Relaxed structures: Sc3ZnAl3Si2

In Sc3ZnAl3Si2, every Sc atom was replaced by Ti, La or Hf. Each began in the structure of Sc3ZnAl3Si2, and the atoms and the lattice relaxed within its symmetry.

Sc3ZnAl3Si2 (P-62m), relaxed in LDA (GPAW):
{"group": "P-62m", "cell": {"a": 6.648, "c": 3.845}, "sites": [["Al", "3g", 0, 0.7492, 0.5], ["Sc", "3f", 0, 0.402, 0], ["Si", "2d", "1/3", "2/3", 0.5], ["Zn", "1a", 0, 0, 0]]}

Ti3ZnAl3Si2 (P-62m), relaxed in PBEsol (our DFT code):
{"group": "P-62m", "cell": {"a": 6.618, "c": 3.508}, "sites": [["Al", "3g", 0, 0.7359, 0.5], ["Si", "2d", "1/3", "2/3", 0.5], ["Ti", "3f", 0, 0.3989, 0], ["Zn", "1a", 0, 0, 0]]}

Ti3ZnAl3Si2 (P-62m), relaxed in LDA (GPAW):
{"group": "P-62m", "cell": {"a": 6.561, "c": 3.474}, "sites": [["Al", "3g", 0, 0.7359, 0.5], ["Si", "2d", "1/3", "2/3", 0.5], ["Ti", "3f", 0, 0.398, 0], ["Zn", "1a", 0, 0, 0]]}

Hf3ZnAl3Si2 (P-62m), relaxed in PBEsol (our DFT code):
{"group": "P-62m", "cell": {"a": 6.74, "c": 3.705}, "sites": [["Al", "3g", 0, 0.7429, 0.5], ["Hf", "3f", 0, 0.4005, 0], ["Si", "2d", "1/3", "2/3", 0.5], ["Zn", "1a", 0, 0, 0]]}

Hf3ZnAl3Si2 (P-62m), relaxed in LDA (GPAW):
{"group": "P-62m", "cell": {"a": 6.688, "c": 3.676}, "sites": [["Al", "3g", 0, 0.7428, 0.5], ["Hf", "3f", 0, 0.3993, 0], ["Si", "2d", "1/3", "2/3", 0.5], ["Zn", "1a", 0, 0, 0]]}

Ti3ZnAl3Si2 (P-62m), held on the lattice of Sc3ZnAl3Si2, spin-polarized, relaxed in r2SCAN (our DFT code):
{"group": "P-62m", "cell": {"a": 6.733, "c": 3.927}, "sites": [["Al", "3g", 0, 0.7441, 0.5], ["Si", "2d", "1/3", "2/3", 0.5], ["Ti", "3f", 0, 0.4045, 0], ["Zn", "1a", 0, 0, 0]]}

Ti3ZnAl3Si2 (P-62m), held on the lattice of Sc3ZnAl3Si2, spin-polarized, relaxed in PBEsol (our DFT code):
{"group": "P-62m", "cell": {"a": 6.708, "c": 3.889}, "sites": [["Al", "3g", 0, 0.7432, 0.5], ["Si", "2d", "1/3", "2/3", 0.5], ["Ti", "3f", 0, 0.404, 0], ["Zn", "1a", 0, 0, 0]]}

Ti3ZnAl3Si2 (P-62m), held on the lattice of Sc3ZnAl3Si2, spin-polarized, relaxed in LDA (GPAW):
{"group": "P-62m", "cell": {"a": 6.649, "c": 3.844}, "sites": [["Al", "3g", 0, 0.7431, 0.5], ["Si", "2d", "1/3", "2/3", 0.5], ["Ti", "3f", 0, 0.4023, 0], ["Zn", "1a", 0, 0, 0]]}
